Relaxed structures: TaB2

In TaB2, every Ta atom was replaced by V, Nb or Mo. Each began in the structure of TaB2, and the atoms and the lattice relaxed within its symmetry.

NbB2 (P6/mmm), relaxed in LDA (VASP):
{"group": "P6/mmm", "cell": {"a": 3.077, "c": 3.277}, "sites": [["B", "2d", "1/3", "2/3", 0.5], ["Nb", "1a", 0, 0, 0]]}

MoB2 (P6/mmm), relaxed in PBE (GPAW):
{"group": "P6/mmm", "cell": {"a": 3.026, "c": 3.329}, "sites": [["B", "2d", "1/3", "2/3", 0.5], ["Mo", "1a", 0, 0, 0]]}

MoB2 (P6/mmm), relaxed in LAK (VASP):
{"group": "P6/mmm", "cell": {"a": 3.03, "c": 3.369}, "sites": [["B", "2d", "1/3", "2/3", 0.5], ["Mo", "1a", 0, 0, 0]]}

MoB2 (P6/mmm), held on the lattice of TaB2, relaxed in PBE (GPAW):
{"group": "P6/mmm", "cell": {"a": 3.099, "c": 3.33}, "sites": [["B", "2d", "1/3", "2/3", 0.5], ["Mo", "1a", 0, 0, 0]]}

MoB2 (P6/mmm), held on the lattice of TaB2, relaxed in LDA (VASP):
{"group": "P6/mmm", "cell": {"a": 3.07, "c": 3.275}, "sites": [["B", "2d", "1/3", "2/3", 0.5], ["Mo", "1a", 0, 0, 0]]}

MoB2 (P6/mmm), held on the lattice of TaB2, relaxed in LAK (VASP):
{"group": "P6/mmm", "cell": {"a": 3.099, "c": 3.358}, "sites": [["B", "2d", "1/3", "2/3", 0.5], ["Mo", "1a", 0, 0, 0]]}
